Crystal record: CoGa3O6 (R3)

The starting structure is that of CrAl3O6 (R3), with Cr replaced by Co, and Al replaced by Ga.

VASP relaxed the atoms and the lattice in PBE+U, with PBE PAW potentials (O, Co, Ga_d), a 520 eV cutoff, Gaussian smearing of 0.05 eV, U = 3.32 eV on Co d and 6×6×6 k-points along the computed cell's own vectors. r2SCAN was run once at that geometry, with no U, from the same starting spins. The spins are collinear and spin–orbit coupling is left out, so no moment has an orbital part. An atom's moment is the part within a sphere round it, so the atoms' moments needn't add up to the cell's.

Computing times, on virtual CPUs of a shared server
Method | k-points | Work | Runs | Total CPU time
PBE+U (VASP) | 6×6×6 | 1 cell of 10 atoms, relaxed | 22 | 21 h
r2SCAN (VASP) | 6×6×6 | 1 cell of 10 atoms, fixed geometry | 1 | 12 min
A total includes any relaxation, mostly from another method's geometry, and further runs for band edges, spin states, other properties or references, whose cells and meshes can differ.

The PBE+U formation energy is against the pure elements, each relaxed by the same method but with no U on Co. It includes the fitted corrections of Wang et al. (2021) that the Materials Project uses: −0.687 eV for each O and −1.638 eV for each Co. In a test on known compounds, such values lay typically 0.05 eV per atom from measured enthalpies, and over 0.18 in one case of ten. It doesn't show whether the crystal is stable against other compounds.

Property | Method and value
Net spin moment of the 10-atom cell | PBE+U gives 0.00 μB, r2SCAN gives 0.00 μB
Formation energy | PBE+U gives −1.972 eV/atom
Volume | PBE+U gives 9.76 Å³ per atom

In PBE+U the state given has no atom with a moment of 0.1 μB or more, and a gap at the computed k-points. Its spins started with sizes of 0.6 μB on Co. The crystal was first relaxed from a start with parallel spins, and two other patterns of signs were then tried at that geometry. Both ended with much the same moments as the first. An order that wasn't tried may lie lower. The same was done from high starting moments on Co, which ended 26 meV per atom higher, with up to 3.1 μB on Co. The relaxation kept the symmetry of the atoms and their starting spins. Any distortions of under 0.02 Å were then averaged out.

The crystal is trigonal (R3). Its 10-atom cell in POSCAR format:
CoGa3O6
1.0
2.5034 1.4453 4.4942
-2.5034 1.4453 4.4942
0 -2.8907 4.4942
O Co Ga
6 1 3
Direct
0.2528 0.9566 0.552
0.9566 0.552 0.2528
0.552 0.2528 0.9566
0.0655 0.4511 0.7382
0.4511 0.7382 0.0655
0.7382 0.0655 0.4511
0.3466 0.3466 0.3466
0.1404 0.1404 0.1404
0.6491 0.6491 0.6491
0.8582 0.8582 0.8582

Spin moments in μB, in the same order of atoms:
PBE+U: 0.00 0.00 0.00 0.00 0.00 0.00 0.00 0.00 0.00 0.00
r2SCAN: 0.00 0.00 0.00 0.00 0.00 0.00 0.00 0.00 0.00 0.00